Computed properties of CsGeBrI2 (Pmm2)

CsGeBrI2 was derived from CsGeClI2 (Pm; itself made from CsGeI3 by substitution) by replacing Cl by Br.

How was it computed?
GPAW relaxed the cell in PBEsol, with GPAW's PBE PAW data sets, plane waves to 600 eV, Gaussian smearing of 0.02 eV. A copy was also relaxed with the machine-learned potential PET-MAD-S 1.6.

Computing times, on virtual CPUs of a shared server
Method | k-points | One run
PBEsol (GPAW) | 5×3×3 | 3.7 min on 2 CPUs
r2SCAN (VASP) | 5×3×3 | not given
PET-MAD-S 1.6 | n/a | under 1 s on 1 CPU
One run is the wall time to compute the 10-atom cell from scratch, at fixed geometry with those k-points, plus any analysis of its bands, orbitals and charges, which differs between methods.

Spin-orbit coupling is left out of the properties listed below, though the crystal holds I. The formation energy's elemental references include the Br2 molecule and the I2 molecule.

What does the calculation predict?
Band gap (eV): PBEsol gives 0.52
Formation energy (eV/atom): PBEsol gives −1.120, PET-MAD-S 1.6 gives −1.172
Volume per atom (Å³): PBEsol gives 38.44, PET-MAD-S 1.6 gives 41.81
Harmonic-mean electron mass (m_e): PBEsol gives 0.203

In PBEsol the gap is direct; the valence edge is mainly I p and Ge s; the conduction edge is mainly Ge p. Local-orbital optB88-vdW in the program SIESTA disagrees on the harmonic-mean electron mass, giving 0.546 m_e.

What is known of its stability?
At 0 K, PET-MAD-S 1.6 finds a vibration that is very soft or unstable.

Where are the atoms?
The crystal is orthorhombic (Pmm2). Its primitive cell in JSON:
{"lattice_angstrom": [[5.8134, 0.0, 0.1592], [0.0, 8.0752, 0.0], [-0.2241, 0.0, 8.1832]], "species": ["Br", "Br", "Ge", "Ge", "I", "I", "I", "I", "Cs", "Cs"], "fractional": [[0.9024, 0.7609, 0.8422], [0.9024, 0.2391, 0.8422], [0.9024, 0.0, 0.6364], [0.9024, 0.5, 0.106], [0.4024, 0.0, 0.6021], [0.9024, 0.2494, 0.3365], [0.9024, 0.7506, 0.3365], [0.4024, 0.5, 0.0721], [0.4024, 0.0, 0.0869], [0.4024, 0.5, 0.5911]]}